Relaxed structures: AuCu2GaS4

In AuCu2GaS4, one S atom in 16 was replaced by P, Cl or As. All runs used one cell of 32 atoms, in which the atoms and the lattice relaxed.

AuCu2GaS4 (I-42m), relaxed in HSE06:
{"group": "I-42m", "cell": {"a": 5.479, "c": 10.306}, "sites": [["Au", "2a", 0, 0, 0], ["Cu", "4d", 0, 0.5, 0.25], ["Ga", "2b", 0, 0, 0.5], ["S", "8i", 0.2373, 0.2373, 0.6308]]}

P substituting for S in AuCu2GaS4 (I-42m), 1 in 16, relaxed in r2SCAN:
32
Lattice="5.397 5.397 0 -5.4106 5.4106 0.0351 -0.0276 -5.3694 10.4542" pbc="T T T"
Ga -2.712 2.712 0.018
Ga -2.696 8.093 0.067
S 1.413 1.404 1.416
S -1.411 3.987 1.402
S 3.993 3.984 1.416
S 1.41 6.808 1.402
Cu -0.003 2.698 2.631
Cu -2.686 5.384 2.639
Cu 2.699 5.4 2.631
Cu 0.013 8.083 2.639
P -4.07 4.07 3.816
S -1.299 1.299 3.851
S 1.268 4.129 3.853
S -1.321 6.718 3.886
Ga 0.011 -0.011 5.199
Ga -0.022 5.419 5.229
Au 2.655 2.742 5.311
Au -2.782 2.782 5.267
S -1.298 -1.229 6.639
S -4.17 1.327 6.635
S 1.229 1.298 6.639
S -1.327 4.17 6.635
Cu -0.046 -2.667 7.858
Cu -2.737 0.045 7.856
Cu 2.667 0.046 7.858
Cu -0.045 2.737 7.856
S 1.409 -1.409 9.082
S -1.466 1.466 9.098
S 3.936 1.461 9.083
S 1.375 4.022 9.073
Au -0.016 0.015 10.412
Au -0.04 5.437 10.466

P substituting for S in AuCu2GaS4 (I-42m), 1 in 16, relaxed in PBEsol:
32
Lattice="5.3402 5.3402 0 -5.3504 5.3504 0.0306 -0.0245 -5.3157 10.4506" pbc="T T T"
Ga -2.67 8.01 0.058
S 1.388 1.376 1.424
S -1.379 3.948 1.409
S 3.964 3.953 1.424
S 1.392 6.719 1.409
Cu 0.002 2.665 2.631
Cu -2.644 5.333 2.627
Cu 2.675 5.339 2.631
Cu 0.007 7.984 2.627
S -1.293 1.293 3.841
P -4.009 4.009 3.795
S 1.268 4.073 3.842
S -1.315 6.655 3.874
Ga 0.021 -0.021 5.199
Ga -0.018 5.358 5.232
Au -2.725 2.725 5.254
Au 2.637 2.704 5.292
S -1.298 -1.229 6.646
S -4.111 1.325 6.644
S 1.229 1.298 6.646
S -1.325 4.112 6.644
Cu -0.042 -2.637 7.853
Cu -2.707 0.043 7.851
Cu 2.637 0.042 7.853
Cu -0.043 2.707 7.851
S 1.377 -1.377 9.069
S -1.435 1.435 9.077
S 3.909 1.431 9.063
S 1.348 3.992 9.058
Au -0.022 0.022 10.425
Au 5.309 0.031 10.437
Ga 2.632 2.709 10.462

P substituting for S in AuCu2GaS4 (I-42m), 1 in 16, relaxed in HSE06:
32
Lattice="5.4722 5.4722 0 -5.4831 5.4831 0.0825 -0.0757 -5.3965 10.2694" pbc="T T T"
Ga -2.748 2.748 0.08
Ga -2.729 8.201 0.129
S 1.409 1.421 1.369
S -1.431 4.066 1.407
S 4.051 4.063 1.369
S 1.407 6.904 1.407
Cu 0.001 2.758 2.601
Cu -2.723 5.47 2.622
Cu 2.715 5.471 2.601
Cu 0.002 8.195 2.622
S -1.317 1.317 3.78
P -4.08 4.08 3.812
S 1.291 4.181 3.846
S -1.369 6.841 3.881
Ga 0.004 -0.004 5.07
Ga -0.044 5.517 5.143
Au -2.804 2.804 5.31
Au 2.657 2.815 5.331
S -1.336 -1.19 6.495
S 1.19 1.336 6.495
S -4.294 1.385 6.526
S -1.385 4.294 6.526
Cu -0.113 -2.658 7.749
Cu -2.807 0.094 7.729
Cu 2.658 0.113 7.749
Cu -0.094 2.808 7.729
S 1.381 -1.381 8.953
S -1.546 1.546 8.996
S 3.934 1.539 8.993
S 1.376 4.096 8.953
Au -0.066 0.066 10.189
Au -0.057 5.53 10.251

Cl substituting for S in AuCu2GaS4 (I-42m), 1 in 16, relaxed in r2SCAN:
32
Lattice="5.4268 5.4268 0 -5.4576 5.4576 -0.0088 0.024 -5.4508 10.4657" pbc="T T T"
Ga -2.722 2.722 0.011
Au -0.07 5.497 0.021
S 1.421 1.457 1.341
S 3.969 4.006 1.341
S -1.435 3.999 1.398
S 1.428 6.862 1.398
Cu -2.6 5.6 2.427
Cu -0.174 8.027 2.427
Cu 0.028 2.749 2.602
Cu 2.678 5.398 2.602
S -1.256 1.256 3.764
Cl -4.22 4.22 3.879
S 1.259 4.168 3.856
S -1.312 6.739 3.859
Au 2.7 2.727 5.178
Ga -0.03 5.457 5.249
Ga -0.053 0.053 5.278
Au -2.351 2.351 5.547
S -1.298 -1.301 6.615
S 1.301 1.298 6.615
S -4.189 1.309 6.664
S -1.309 4.189 6.664
Cu -2.721 -0.013 7.844
Cu 0.013 2.721 7.844
Cu -0.012 -2.697 7.876
Cu 2.697 0.012 7.876
S 1.404 -1.404 9.063
S -1.435 1.435 9.052
S 4.012 1.415 9.094
S 1.448 3.979 9.096
Ga 2.71 -2.71 10.403
Au 0.011 5.416 10.425

Cl substituting for S in AuCu2GaS4 (I-42m), 1 in 16, relaxed in PBEsol:
32
Lattice="5.362 5.362 0 -5.3955 5.3955 0.0012 0.0156 -5.3776 10.4536" pbc="T T T"
Ga -2.693 2.693 0.011
Au -0.047 5.409 0.011
S 1.388 1.429 1.356
S -1.417 3.978 1.407
S 3.933 3.974 1.356
S 1.384 6.779 1.407
Cu -2.617 5.505 2.478
Cu -0.143 7.979 2.478
Cu 0.022 2.727 2.589
Cu 2.635 5.34 2.589
S -1.254 1.254 3.736
S 1.25 4.112 3.844
S -1.319 6.681 3.845
Cl -4.157 4.157 3.871
Au 2.664 2.698 5.181
Ga -0.039 5.401 5.243
Ga -0.067 0.067 5.281
Au -2.312 2.312 5.532
S -1.304 -1.294 6.626
S 1.294 1.304 6.626
S -4.139 1.318 6.671
S -1.318 4.139 6.671
Cu -2.699 0.004 7.833
Cu -0.004 2.699 7.833
Cu -0.021 -2.662 7.868
Cu 2.662 0.021 7.868
S 1.376 -1.376 9.045
S -1.407 1.407 9.042
S 3.97 1.392 9.08
S 1.407 3.955 9.07
Ga 2.682 -2.682 10.399
Au 0.006 5.356 10.431

Cl substituting for S in AuCu2GaS4 (I-42m), 1 in 16, relaxed in HSE06:
32
Lattice="5.4993 5.4993 0 -5.5321 5.5321 -0.0307 0.0462 -5.5455 10.3388" pbc="T T T"
Ga -2.761 2.761 0.029
Au -0.065 5.564 0.026
S 1.453 1.482 1.266
S 4.018 4.046 1.266
S -1.444 4.058 1.358
S 1.442 6.943 1.358
Cu -2.615 5.707 2.359
Cu -0.208 8.114 2.359
Cu 0.04 2.78 2.561
Cu 2.719 5.459 2.561
S -1.287 1.287 3.726
S 1.277 4.222 3.829
Cl -4.293 4.293 3.79
S -1.32 6.819 3.842
Au 2.737 2.762 5.089
Ga -0.047 0.047 5.173
Ga -0.022 5.521 5.199
Au -2.379 2.379 5.525
S -1.296 -1.332 6.484
S 1.332 1.296 6.484
S -4.22 1.302 6.58
S -1.302 4.22 6.58
Cu -2.729 -0.056 7.747
Cu 0.056 2.729 7.747
Cu 0.001 -2.741 7.783
Cu 2.741 -0.001 7.783
S 1.439 -1.439 8.948
S -1.416 1.416 8.927
S 4.079 1.42 9.013
S 1.49 4.009 9.032
Ga -2.761 2.761 10.2
Au 0.02 5.48 10.276

As substituting for S in AuCu2GaS4 (I-42m), 1 in 16, relaxed in r2SCAN:
32
Lattice="5.415 5.415 0 -5.4187 5.4187 0.0468 -0.044 -5.371 10.4757" pbc="T T T"
Ga 2.711 2.704 0.018
S 1.414 1.42 1.405
S -1.399 3.987 1.398
S 3.995 4.001 1.405
S 1.428 6.814 1.398
Cu 0.006 2.71 2.642
Cu 2.705 5.409 2.642
Cu -2.617 5.453 2.581
Cu -0.038 8.032 2.581
S -1.287 1.287 3.848
As -4.029 4.029 3.832
S 1.264 4.151 3.867
S -1.334 6.749 3.917
Ga -0.027 5.442 5.242
Ga -0.004 0.004 5.257
Au 2.646 2.769 5.334
Au -2.672 2.672 5.398
S -1.333 -1.216 6.67
S -4.221 1.336 6.668
S 1.216 1.333 6.67
S -1.336 4.221 6.668
Cu -0.077 -2.652 7.887
Cu -2.772 0.065 7.885
Cu 2.652 0.077 7.887
Cu -0.065 2.772 7.885
S 1.388 -1.388 9.095
S -1.492 1.492 9.122
S 3.934 1.481 9.113
S 1.372 4.043 9.105
Au -0.037 0.037 10.422
Ga -2.759 -2.656 10.497
Au -0.041 5.456 10.497

As substituting for S in AuCu2GaS4 (I-42m), 1 in 16, relaxed in PBEsol:
32
Lattice="5.3544 5.3544 0 -5.3618 5.3618 0.0428 -0.0378 -5.3166 10.4711" pbc="T T T"
Ga 2.675 2.679 0.013
S 1.388 1.391 1.412
S -1.369 3.946 1.406
S 3.963 3.966 1.412
S 1.409 6.723 1.406
Cu 0.012 2.677 2.641
Cu 2.677 5.342 2.641
Cu -2.576 5.405 2.567
Cu -0.051 7.931 2.567
S -1.274 1.274 3.833
As -3.964 3.964 3.81
S 1.258 4.097 3.859
S -1.333 6.688 3.911
Ga 0.01 -0.01 5.257
Au 2.624 2.73 5.312
Ga -0.027 5.382 5.251
Au -2.607 2.607 5.374
S -1.334 -1.215 6.677
S -4.165 1.343 6.68
S 1.215 1.334 6.677
S -1.343 4.165 6.68
Cu -0.072 -2.619 7.884
Cu -2.743 0.068 7.876
Cu 2.619 0.072 7.884
Cu -0.068 2.743 7.876
S 1.352 -1.352 9.087
S 3.906 1.448 9.094
S -1.464 1.464 9.101
S 1.342 4.012 9.086
Au -0.05 0.05 10.442
Ga 2.627 2.727 10.484
Au -0.044 5.398 10.496

As substituting for S in AuCu2GaS4 (I-42m), 1 in 16, relaxed in HSE06:
32
Lattice="5.4826 5.4826 0 -5.488 5.488 0.0593 -0.0565 -5.4261 10.3343" pbc="T T T"
Ga 2.739 2.744 0.001
Ga -2.752 2.752 0.057
S 1.419 1.438 1.349
S 4.045 4.064 1.349
S -1.42 4.039 1.404
S 1.444 6.902 1.404
Cu -2.631 5.555 2.521
Cu -0.072 8.113 2.521
Cu 0.019 2.744 2.62
Cu 2.738 5.463 2.62
S -1.294 1.294 3.801
As -4.028 4.028 3.781
S 1.298 4.185 3.855
S -1.362 6.844 3.911
Ga -0.003 0.003 5.149
Ga -0.029 5.511 5.164
Au 2.659 2.823 5.341
Au -2.707 2.707 5.408
S -1.342 -1.212 6.544
S 1.212 1.342 6.544
S -4.3 1.366 6.56
S -1.366 4.3 6.56
Cu -0.108 -2.666 7.802
Cu -2.811 0.077 7.772
Cu 2.666 0.108 7.802
Cu -0.077 2.811 7.772
S 1.366 -1.366 9.005
S -1.533 1.533 9.02
S 3.959 1.524 9.042
S 1.394 4.089 9.011
Au -0.068 0.068 10.301
Au -0.044 5.527 10.308
